Crystal record: CaZr2SO8 (Cmmm)

CaZr2SO8 was modelled from CaZr2TeO8 (Cmmm) by replacing Te by S.

How was it computed?
The geometry is from HSE06 (our DFT code, 420 eV cutoff) under symmetry constraints. Values from r2SCAN (our DFT code) and the machine-learned potential MACE-MPA-0 follow a separate relaxation.

Computing times, on virtual CPUs of a shared Intel Xeon server
Method | k-points | One run
HSE06 (our DFT code) | 5×5×4 | 1.9 min on 2 CPUs
r2SCAN (our DFT code) | 5×5×4 | 77 s on 1 CPU
LAK (VASP) | 5×5×4 | not given
MS-B86bl (VASP) | 5×5×4 | not given
HISS (our DFT code) | 4×4×3 | 2 min on 1 CPU
HSE06+BSE (VASP) | 6×6×4 | not given
MACE-MPA-0 | n/a | under 1 s on 1 CPU
One run is the wall time to compute the 12-atom cell from scratch, at fixed geometry with those k-points, plus any analysis of its bands, orbitals and charges, which differs between methods. Semilocal runs correct the energies, forces and stresses of HISS (our DFT code) for a coarse k-mesh, and a single run's time leaves them out. The time of a method with +BSE in its name includes its semilocal bands and screening, but not the run whose gap it borrows.

A machine-learned potential finds that this structure, once disturbed, distorts and gains at least 11 meV per atom. The formation energy's elemental references include the S8 molecule.

Where are the atoms?
data_CaZr2SO8
_symmetry_space_group_name_H-M 'Cmmm'
_symmetry_Int_Tables_number 65
_cell_length_a 6.348
_cell_length_b 6.67
_cell_length_c 6.418
_cell_angle_alpha 90
_cell_angle_beta 90
_cell_angle_gamma 90
loop_
_atom_site_label
_atom_site_fract_x
_atom_site_fract_y
_atom_site_fract_z
O1 0 0.3214 0
O2 0 0.2584 0.5
O3 0.1812 0 0.3157
Ca1 0 0 0
Zr1 0 0.5 0.2545
S1 0 0 0.5

What does the calculation predict?
Property | HSE06 | r2SCAN | MACE-MPA-0
Band gap (eV) | 3.14 | 1.92 | n/a
Formation energy (eV/atom) | −2.414 | −2.553 | −2.417
Volume per atom (Å³) | 11.32 | 11.44 | 11.96
Bulk modulus (GPa) | n/a | n/a | 160
Harmonic-mean electron mass (m_e) | n/a | 0.901 | n/a

In HSE06 the gap is indirect. The hybrid HISS in our DFT code disagrees on the bulk modulus, giving 221 GPa. Excitons were added by the Bethe-Salpeter equation (HSE06+BSE, in VASP), on r2SCAN bands moved rigidly to the gap of HSE06. In tests, such excitons' binding energies lay 10 to 90% above those of published calculations. The ions are held still. In a polar crystal their screening weakens the real binding, at times severalfold if it is well under 1 eV. The equation's k-mesh and limited bands can put its refractive index 5% off, or 10% near the absorption edge. HSE06's gap is often 1 to 3 eV too narrow in a wide-gap crystal, and about 1 eV in a thin film, which puts the excitons too low by as much, and an index up to 15% too high. In HSE06+BSE, the lowest direct exciton's binding energy is 0.65 eV and the mean refractive index at 589 nm is 2.09. The binding energy counts from the smallest direct gap, and that exciton is dark or weak.

What is known of its stability?
At 0 K, HSE06 finds no imaginary vibration at the zone centre, though PBEsol in the program VASP finds a vibration that is very soft or unstable.